Crystal record: Hf2Mo3Fe (R-3m)

This crystal was built from Hf2Mn3Fe (R-3m) by replacing Mn by Mo.

We optimised the atoms and lattice with plane-wave PBEsol in VASP, keeping the symmetry. For comparison we relaxed it with the machine-learned potential SevenNet-l3i5.

Computing times, on virtual CPUs of a shared Intel Xeon server
Method | k-points | One run
PBEsol (VASP) | 10×10×10 | not given
SevenNet-l3i5 | n/a | under 1 s on 1 CPU
PBEsol+DMFT (w2dynamics) | 10×10×10 | 17 min on 8 CPUs
One run is the wall time to compute the 6-atom cell from scratch, at fixed geometry with those k-points, plus any analysis of its bands, orbitals and charges, which differs between methods. DMFT's k-points and times are for primitive cells, which can have fewer atoms, and one run covers its bands and all the iterations of its loop.

The density of states is a broadened average over interpolated bands, and can be 20% or more from the value at the Fermi level itself. Bulk Hf2Mo3Fe was computed with parallel spins. At its relaxed geometry under PBEsol, one antiparallel start ends about 25 meV per magnetic atom higher, and no other order was tried.

The crystal is trigonal, R-3m (No. 166, hexagonal axes), with a = 5.182 Å, c = 12.779 Å. Its sites are Mo 9d (0, 1/2, 1/2); Fe 3a (0, 0, 0); Hf 6c (0, 0, 0.3737).

At 0 K, SevenNet-l3i5 finds no imaginary vibration in a supercell of 48 atoms.

Property | PBEsol | SevenNet-l3i5
Formation energy (eV/atom) | −0.156 | −0.210
Spin moment per atom (μB) | 0.18 | n/a
Volume per atom (Å³) | 16.51 | 17.24
Bulk modulus (GPa) | n/a | 179
Density of states at E_F (states/eV per atom) | 0.84 | n/a

It has no band gap in PBEsol, and the states at the Fermi level are mainly Mo d and Fe d. Dynamical mean-field theory (PBEsol+DMFT in w2dynamics; U = 6.6 eV and J = 0.82 eV on Fe d; U = 3.2 eV and J = 0.53 eV on Mo d) describes the paramagnet at 600 K. Such results depend on U and J. The paramagnet is a Fermi liquid. It has a mass enhancement of 1.5 and unscreened d moments of up to 0.8 μB.